Relaxed structures: KHgSb

Films of KHgSb with (11-20) faces were cut to different thicknesses. Each has the bulk's composition, and bare surfaces. Indices refer to the conventional cell of the ordered crystal (P63/mmc). The in-plane lattice was held at the bulk's, and all atoms relaxed.

The (11-20) surface of KHgSb (P63/mmc), 4.8 Å film, relaxed in PBEsol (Quantum ESPRESSO):
12
Lattice="10.0729 0 0 0 8.3164 0 0 0 15.4008" pbc="T T F"
Sb 7.555 1.523 6.128
Sb 2.518 6.794 6.128
K 0 4.158 6.23
K 5.036 4.158 6.23
Hg 2.518 0.935 7.199
Hg 7.555 7.381 7.199
Hg 7.555 3.223 8.202
Hg 2.518 5.093 8.202
K 0 0 9.171
K 5.036 0 9.171
Sb 2.518 2.635 9.273
Sb 7.555 5.681 9.273

The (11-20) surface of KHgSb (P63/mmc), 7.2 Å film, relaxed in PBEsol (Quantum ESPRESSO):
18
Lattice="10.0729 0 0 0 8.3164 0 0 0 17.8016" pbc="T T F"
Sb 7.555 1.676 6.233
Sb 2.518 6.641 6.233
K 0 4.158 6.618
K 5.036 4.158 6.618
Hg 2.518 0.877 7.047
Hg 7.555 7.439 7.047
K 0 0 8.901
K 5.036 0 8.901
Hg 7.555 2.348 8.901
Sb 2.518 2.939 8.901
Sb 7.555 5.377 8.901
Hg 2.518 5.968 8.901
Hg 2.518 0.877 10.755
Hg 7.555 7.439 10.755
K 0 4.158 11.184
K 5.036 4.158 11.184
Sb 7.555 1.676 11.568
Sb 2.518 6.641 11.568

The (11-20) surface of KHgSb (P63/mmc), 9.6 Å film, relaxed in PBEsol (Quantum ESPRESSO):
24
Lattice="10.0729 0 0 0 8.3164 0 0 0 20.2023" pbc="T T F"
Sb 7.555 1.731 6.221
Sb 2.518 6.585 6.221
K 0 4.158 6.566
K 5.036 4.158 6.566
Hg 2.518 0.769 7.1
Hg 7.555 7.547 7.1
Hg 7.555 2.521 8.838
Hg 2.518 5.795 8.838
Sb 2.518 2.841 8.852
Sb 7.555 5.476 8.852
K 0 0 9.179
K 5.036 0 9.179
K 0 4.158 11.023
K 5.036 4.158 11.023
Sb 7.555 1.317 11.35
Sb 2.518 6.999 11.35
Hg 2.518 1.637 11.364
Hg 7.555 6.68 11.364
Hg 7.555 3.389 13.103
Hg 2.518 4.928 13.103
K 0 0 13.636
K 5.036 0 13.636
Sb 2.518 2.427 13.981
Sb 7.555 5.89 13.981
